Tetragonal CrPb4S2Te3 from first principles

This crystal was derived from SnGe4S2Te3 (I4mm; itself made from GeTe by substitution) by replacing Ge by Pb, then replacing Sn by Cr.

Method
We optimised the atoms and lattice with plane-wave PBEsol in VASP, keeping the symmetry. For comparison we relaxed it with the machine-learned potential PET-OMat-S.

Computing times, on virtual CPUs of a shared AMD EPYC server
Method | k-points | One run
PBEsol (VASP) | 8×8×8 | not given
r2SCAN (VASP) | 8×8×8 | not given
HSE06 (VASP) | 4×4×4 | not given
PET-OMat-S | n/a | under 1 s on 1 CPU
PBEsol+DMFT (w2dynamics) | 8×8×8 | 18 min on 8 CPUs
One run is the wall time to compute the 10-atom cell from scratch, at fixed geometry with those k-points, plus any analysis of its bands, orbitals and charges, which differs between methods. DMFT's k-points and times are for primitive cells, which can have fewer atoms, and one run covers its bands and all the iterations of its loop.

A machine-learned potential finds that this structure, once disturbed, distorts and gains at least 17 meV per atom. The formation energy's elemental references include the S8 molecule. The density of states is a broadened average over interpolated bands, and can be 20% or more from the value at the Fermi level itself. The spins were started parallel, and another order may lie lower.

Structure
{"space_group": "I4mm (No. 107)", "abc_angstrom": [4.309, 4.309, 30.848], "angles": [90, 90, 90], "sites": [["S", "2a", 0, 0, 0.692], ["S", "2a", 0, 0, 0.2962], ["Pb", "2a", 0, 0, 0.0006], ["Pb", "2a", 0, 0, 0.1993], ["Pb", "2a", 0, 0, 0.7912], ["Pb", "2a", 0, 0, 0.3859], ["Cr", "2a", 0, 0, 0.6122], ["Te", "2a", 0, 0, 0.1029], ["Te", "2a", 0, 0, 0.8962], ["Te", "2a", 0, 0, 0.5234]]}

Stability
At 0 K, PET-OMat-S finds it unstable, with imaginary vibration at the zone centre (down to 47i cm⁻¹).

Properties
Method | Formation energy (eV/atom) | Spin moment per atom (μB) | Volume per atom (Å³) | Density of states at E_F (states/eV per atom)
PBEsol | −0.261 | 0.39 | 28.64 | 0.21
PET-OMat-S | −0.316 | n/a | 30.30 | n/a

It has no band gap in PBEsol, and the states at the Fermi level are mainly Cr d and Pb p. Dynamical mean-field theory (PBEsol+DMFT in w2dynamics; U = 4.5 eV and J = 0.7 eV on Cr d; a static U of 3 eV on S p and 2 eV on Te p) describes the paramagnet at 600 K. Such results depend on U and J, and some true Mott insulators stay metals. The paramagnet is a bad metal, in which d electrons of Cr scatter too strongly to form quasiparticles, so it has no mass enhancement. It has unscreened d moments of up to 4.2 μB.